Relaxed structures: ScBN2

Superlattices of ScBN2 and InBN2 were built with (0001) interfaces. Each has n planes of Sc and then n of In, and n was varied. Each stands free: its atoms and lattice relaxed, so the two kinds of layer share one in-plane lattice. The two pure crystals are given unstrained, in the same structure.

ScInB2N4 (P3m1), 2 + 2 superlattice, unstable to distortion according to a learned potential, relaxed in PBEsol (VASP):
{"group": "P3m1", "cell": {"a": 3.046, "c": 20.324}, "sites": [["B", "1c", "2/3", "1/3", 0.2445], ["B", "1c", "2/3", "1/3", 0.499], ["B", "1c", "2/3", "1/3", 0.7442], ["B", "1c", "2/3", "1/3", 0.9898], ["In", "1a", 0, 0, 0.1201], ["In", "1a", 0, 0, 0.3749], ["N", "1a", 0, 0, 0.015], ["N", "1a", 0, 0, 0.2696], ["N", "1a", 0, 0, 0.5252], ["N", "1a", 0, 0, 0.7702], ["N", "1c", "2/3", "1/3", 0.1719], ["N", "1c", "2/3", "1/3", 0.4266], ["N", "1c", "2/3", "1/3", 0.6725], ["N", "1c", "2/3", "1/3", 0.9177], ["Sc", "1a", 0, 0, 0.627], ["Sc", "1a", 0, 0, 0.8719]]}
